Relaxed structures: Ba2ZrTiO6

One point defect at a time was put into Ba2ZrTiO6: Zr-on-Ti antisite; Ti interstitial. The perfect cell has 40 atoms. Its lattice was held, and the atoms relaxed.

A neutral Zr-on-Ti antisite in Ba2ZrTiO6 (Fm-3m), 40-atom cell, relaxed in r2SCAN:
{"group": "Pm-3m", "cell": {"a": 8.191}, "sites": [["Ba", "8g", 0.2525, 0.2525, 0.2525], ["O", "6e", 0, 0, 0.2512], ["O", "6f", 0.2435, 0.5, 0.5], ["O", "12h", 0, 0.2584, 0.5], ["Ti", "3c", 0, 0.5, 0.5], ["Zr", "1a", 0, 0, 0], ["Zr", "1b", 0.5, 0.5, 0.5], ["Zr", "3d", 0, 0, 0.5]]}

A neutral Zr-on-Ti antisite in Ba2ZrTiO6 (Fm-3m), 40-atom cell, relaxed in PBEsol:
{"group": "Pm-3m", "cell": {"a": 8.142}, "sites": [["Ba", "8g", 0.2525, 0.2525, 0.2525], ["O", "6e", 0, 0, 0.2511], ["O", "6f", 0.2435, 0.5, 0.5], ["O", "12h", 0, 0.2583, 0.5], ["Ti", "3c", 0, 0.5, 0.5], ["Zr", "1a", 0, 0, 0], ["Zr", "1b", 0.5, 0.5, 0.5], ["Zr", "3d", 0, 0, 0.5]]}

A neutral Zr-on-Ti antisite in Ba2ZrTiO6 (Fm-3m), 40-atom cell, relaxed in r2SCAN+D3(BJ)-ATM:
{"group": "Pm-3m", "cell": {"a": 8.173}, "sites": [["Ba", "8g", 0.2524, 0.2524, 0.2524], ["O", "6e", 0, 0, 0.2512], ["O", "6f", 0.2435, 0.5, 0.5], ["O", "12h", 0, 0.2584, 0.5], ["Ti", "3c", 0, 0.5, 0.5], ["Zr", "1a", 0, 0, 0], ["Zr", "1b", 0.5, 0.5, 0.5], ["Zr", "3d", 0, 0, 0.5]]}

A neutral Ti interstitial in Ba2ZrTiO6 (Fm-3m), 40-atom cell, spin-polarized, relaxed in r2SCAN:
{"group": "Cmmm", "cell": {"a": 11.584, "b": 11.584, "c": 8.191}, "sites": [["Ba", "4k", 0, 0, 0.1956], ["Ba", "4l", 0, 0.5, 0.2533], ["Ba", "8m", 0.25, 0.25, 0.2504], ["O", "8n", 0, 0.2495, 0.2558], ["O", "8o", 0.2493, 0.5, 0.2418], ["O", "8p", 0.1274, 0.3802, 0], ["O", "8p", 0.1302, 0.1244, 0], ["O", "8q", 0.1207, 0.372, 0.5], ["O", "8q", 0.1242, 0.1289, 0.5], ["Ti", "2d", 0, 0, 0.5], ["Ti", "4g", 0.2444, 0.5, 0], ["Ti", "4j", 0, 0.2507, 0.5], ["Zr", "4h", 0.2448, 0.5, 0.5], ["Zr", "4i", 0, 0.2558, 0]]}

A neutral Ti interstitial in Ba2ZrTiO6 (Fm-3m), 40-atom cell, spin-polarized, relaxed in PBEsol:
{"group": "Cmmm", "cell": {"a": 11.515, "b": 11.515, "c": 8.142}, "sites": [["Ba", "4k", 0, 0, 0.1947], ["Ba", "4l", 0, 0.5, 0.2535], ["Ba", "8m", 0.25, 0.25, 0.2501], ["O", "8n", 0, 0.2493, 0.2558], ["O", "8o", 0.2497, 0.5, 0.2419], ["O", "8p", 0.1276, 0.3801, 0], ["O", "8p", 0.13, 0.1242, 0], ["O", "8q", 0.1207, 0.3717, 0.5], ["O", "8q", 0.1237, 0.1288, 0.5], ["Ti", "2d", 0, 0, 0.5], ["Ti", "4g", 0.2448, 0.5, 0], ["Ti", "4j", 0, 0.2505, 0.5], ["Zr", "4h", 0.2454, 0.5, 0.5], ["Zr", "4i", 0, 0.2558, 0]]}

A neutral Ti interstitial in Ba2ZrTiO6 (Fm-3m), 40-atom cell, spin-polarized, relaxed in r2SCAN+D3(BJ)-ATM:
{"group": "Cmmm", "cell": {"a": 11.559, "b": 11.559, "c": 8.173}, "sites": [["Ba", "4k", 0, 0, 0.1957], ["Ba", "4l", 0, 0.5, 0.2533], ["Ba", "8m", 0.25, 0.25, 0.2504], ["O", "8n", 0, 0.2494, 0.2559], ["O", "8o", 0.2494, 0.5, 0.2418], ["O", "8p", 0.1274, 0.3802, 0], ["O", "8p", 0.1303, 0.1244, 0], ["O", "8q", 0.1206, 0.372, 0.5], ["O", "8q", 0.1243, 0.1291, 0.5], ["Ti", "2d", 0, 0, 0.5], ["Ti", "4g", 0.2445, 0.5, 0], ["Ti", "4j", 0, 0.2507, 0.5], ["Zr", "4h", 0.2449, 0.5, 0.5], ["Zr", "4i", 0, 0.2558, 0]]}
